Relaxed structures: TaMnPt2

One point defect at a time was put into TaMnPt2: Mn vacancy; Pt-on-Mn antisite; Mn-on-Ta antisite. The perfect cell has 32 atoms. Its lattice was held, and the atoms relaxed.

TaMnPt2 (P4/mmm), spin-polarized, relaxed in r2SCAN:
{"group": "P4/mmm", "cell": {"a": 3.895, "c": 3.969}, "sites": [["Mn", "1c", 0.5, 0.5, 0], ["Pt", "2e", 0, 0.5, 0.5], ["Ta", "1a", 0, 0, 0]]}

TaMnPt2 (P4/mmm), spin-polarized, relaxed in PBEsol:
{"group": "P4/mmm", "cell": {"a": 3.838, "c": 3.953}, "sites": [["Mn", "1c", 0.5, 0.5, 0], ["Pt", "2e", 0, 0.5, 0.5], ["Ta", "1a", 0, 0, 0]]}

TaMnPt2 (P4/mmm), spin-polarized, relaxed in r2SCAN+rVV10:
{"group": "P4/mmm", "cell": {"a": 3.879, "c": 3.958}, "sites": [["Mn", "1c", 0.5, 0.5, 0], ["Pt", "2e", 0, 0.5, 0.5], ["Ta", "1a", 0, 0, 0]]}

A neutral Mn vacancy in TaMnPt2 (P4/mmm), 32-atom cell, spin-polarized, relaxed in r2SCAN:
{"group": "I4/mmm", "cell": {"a": 11.017, "c": 7.938}, "sites": [["Mn", "2b", 0, 0, 0.5], ["Mn", "4c", 0, 0.5, 0], ["Mn", "8h", 0.249, 0.249, 0], ["Pt", "16k", 0.1249, 0.3751, 0.25], ["Pt", "16m", 0.1249, 0.1249, 0.2504], ["Ta", "8i", 0, 0.2456, 0], ["Ta", "8j", 0, 0.2505, 0.5]]}

A neutral Mn vacancy in TaMnPt2 (P4/mmm), 32-atom cell, spin-polarized, relaxed in PBEsol:
{"group": "I4/mmm", "cell": {"a": 10.856, "c": 7.906}, "sites": [["Mn", "2b", 0, 0, 0.5], ["Mn", "4c", 0, 0.5, 0], ["Mn", "8h", 0.2482, 0.2482, 0], ["Pt", "16k", 0.1249, 0.3751, 0.25], ["Pt", "16m", 0.1252, 0.1252, 0.2513], ["Ta", "8i", 0, 0.2473, 0], ["Ta", "8j", 0, 0.2503, 0.5]]}

A neutral Mn vacancy in TaMnPt2 (P4/mmm), 32-atom cell, spin-polarized, relaxed in r2SCAN+rVV10:
{"group": "I4/mmm", "cell": {"a": 10.972, "c": 7.915}, "sites": [["Mn", "2b", 0, 0, 0.5], ["Mn", "4c", 0, 0.5, 0], ["Mn", "8h", 0.2491, 0.2491, 0], ["Pt", "16k", 0.1249, 0.3751, 0.25], ["Pt", "16m", 0.1249, 0.1249, 0.2504], ["Ta", "8i", 0, 0.2455, 0], ["Ta", "8j", 0, 0.2505, 0.5]]}

A neutral Pt-on-Mn antisite in TaMnPt2 (P4/mmm), 32-atom cell, spin-polarized, relaxed in r2SCAN:
{"group": "I4/mmm", "cell": {"a": 11.017, "c": 7.938}, "sites": [["Mn", "2b", 0, 0, 0.5], ["Mn", "4c", 0, 0.5, 0], ["Mn", "8h", 0.2488, 0.2488, 0.5], ["Pt", "2a", 0, 0, 0], ["Pt", "16k", 0.1245, 0.3755, 0.25], ["Pt", "16m", 0.1259, 0.1259, 0.2532], ["Ta", "8i", 0, 0.2522, 0], ["Ta", "8j", 0, 0.2517, 0.5]]}

A neutral Pt-on-Mn antisite in TaMnPt2 (P4/mmm), 32-atom cell, spin-polarized, relaxed in PBEsol:
{"group": "I4/mmm", "cell": {"a": 10.856, "c": 7.906}, "sites": [["Mn", "2b", 0, 0, 0.5], ["Mn", "4c", 0, 0.5, 0], ["Mn", "8h", 0.2492, 0.2492, 0.5], ["Pt", "2a", 0, 0, 0], ["Pt", "16k", 0.1246, 0.3754, 0.25], ["Pt", "16m", 0.126, 0.126, 0.2539], ["Ta", "8i", 0, 0.2545, 0], ["Ta", "8j", 0, 0.2516, 0.5]]}

A neutral Pt-on-Mn antisite in TaMnPt2 (P4/mmm), 32-atom cell, spin-polarized, relaxed in r2SCAN+rVV10:
{"group": "I4/mmm", "cell": {"a": 10.972, "c": 7.915}, "sites": [["Mn", "2b", 0, 0, 0.5], ["Mn", "4c", 0, 0.5, 0], ["Mn", "8h", 0.2489, 0.2489, 0.5], ["Pt", "2a", 0, 0, 0], ["Pt", "16k", 0.1245, 0.3755, 0.25], ["Pt", "16m", 0.1259, 0.1259, 0.2532], ["Ta", "8i", 0, 0.2524, 0], ["Ta", "8j", 0, 0.2517, 0.5]]}

A neutral Mn-on-Ta antisite in TaMnPt2 (P4/mmm), 32-atom cell, spin-polarized, relaxed in r2SCAN:
{"group": "I4/mmm", "cell": {"a": 11.017, "c": 7.938}, "sites": [["Mn", "2a", 0, 0, 0], ["Mn", "8i", 0, 0.2535, 0], ["Mn", "8j", 0, 0.2506, 0.5], ["Pt", "16k", 0.125, 0.375, 0.25], ["Pt", "16m", 0.125, 0.125, 0.2496], ["Ta", "2b", 0, 0, 0.5], ["Ta", "4c", 0, 0.5, 0], ["Ta", "8h", 0.2472, 0.2472, 0.5]]}

A neutral Mn-on-Ta antisite in TaMnPt2 (P4/mmm), 32-atom cell, spin-polarized, relaxed in PBEsol:
{"group": "I4/mmm", "cell": {"a": 10.856, "c": 7.906}, "sites": [["Mn", "2a", 0, 0, 0], ["Mn", "8i", 0, 0.2535, 0], ["Mn", "8j", 0, 0.2507, 0.5], ["Pt", "16k", 0.125, 0.375, 0.25], ["Pt", "16m", 0.1249, 0.1249, 0.2494], ["Ta", "2b", 0, 0, 0.5], ["Ta", "4c", 0, 0.5, 0], ["Ta", "8h", 0.2473, 0.2473, 0.5]]}

A neutral Mn-on-Ta antisite in TaMnPt2 (P4/mmm), 32-atom cell, spin-polarized, relaxed in r2SCAN+rVV10:
{"group": "I4/mmm", "cell": {"a": 10.972, "c": 7.915}, "sites": [["Mn", "2a", 0, 0, 0], ["Mn", "8i", 0, 0.2533, 0], ["Mn", "8j", 0, 0.2506, 0.5], ["Pt", "16k", 0.125, 0.375, 0.25], ["Pt", "16m", 0.125, 0.125, 0.2494], ["Ta", "2b", 0, 0, 0.5], ["Ta", "4c", 0, 0.5, 0], ["Ta", "8h", 0.2472, 0.2472, 0.5]]}
